Crystal record: C4H7BrINSe2 (Cc)

This crystal was derived from C4H7BrINS2 (Cc) by replacing S by Se.

Structure relaxed by HSE06 in our DFT code. Relaxed separately: r2SCAN (our DFT code).

Computing times, on virtual CPUs of a shared AMD EPYC server
Method | k-points | One run
HSE06 (our DFT code) | 4×4×2 | 2.4 min on 4 CPUs
r2SCAN (our DFT code) | 4×4×2 | 2.7 min on 1 CPU
LAK (VASP) | 4×4×2 | not given
ωB97X (VASP) | 2×2×1 | not given
One run is the wall time to compute the 32-atom cell from scratch, at fixed geometry with those k-points, plus any analysis of its bands, orbitals and charges, which differs between methods.

Spin-orbit coupling is left out of the properties listed below, though the crystal holds I. The formation energy's elemental references include the Br2 molecule, diamond-cubic C and the I2 molecule.

Property | Method and value
Band gap (eV) | HSE06 gives 3.40, r2SCAN gives 2.57
Formation energy (eV/atom) | HSE06 gives −0.112, r2SCAN gives −0.128
Volume per atom (Å³) | HSE06 gives 17.32, r2SCAN gives 15.35
Harmonic-mean electron mass (m_e) | HSE06 gives 3.697, r2SCAN gives 6.739

In HSE06 the gap is direct. ωB97X typically makes a semiconductor's gap 4.2 eV too wide. The hybrid ωB97X in the program VASP disagrees on the band gap, giving 7.97 eV. r2SCAN+D4 in our DFT code has no result, as its relaxation didn't settle in 14 steps. The machine-learned potential MACE-MPA-0 has no result, as it relaxes the parent to another structure.

data_C4H7BrINSe2
_symmetry_space_group_name_H-M 'Cc'
_symmetry_Int_Tables_number 9
_cell_length_a 17.264
_cell_length_b 6.188
_cell_length_c 13.215
_cell_angle_alpha 90
_cell_angle_beta 128.27
_cell_angle_gamma 90
loop_
_atom_site_label
_atom_site_fract_x
_atom_site_fract_y
_atom_site_fract_z
H1 0.4939 0.0364 0.9662
H2 0.3992 0.0544 0.472
H3 0.0387 0.17 0.6103
H4 0.4999 0.1411 0.1723
H5 0.3406 0.0383 0.2358
H6 0.3931 0.2002 0.7249
H7 0.2651 0.1906 0.6538
C1 0.3213 0.6238 0.3667
C2 0.4362 0.0889 0.9716
C3 0.4777 0.231 0.0876
C4 0.3389 0.1378 0.7347
N1 0.3631 0.2128 0.8551
Se1 0.226 0.4539 0.2273
Se2 0.3702 0.4271 0.0367
Br1 0.068 0.0244 0.9067
I1 0.1557 0.2205 0.3253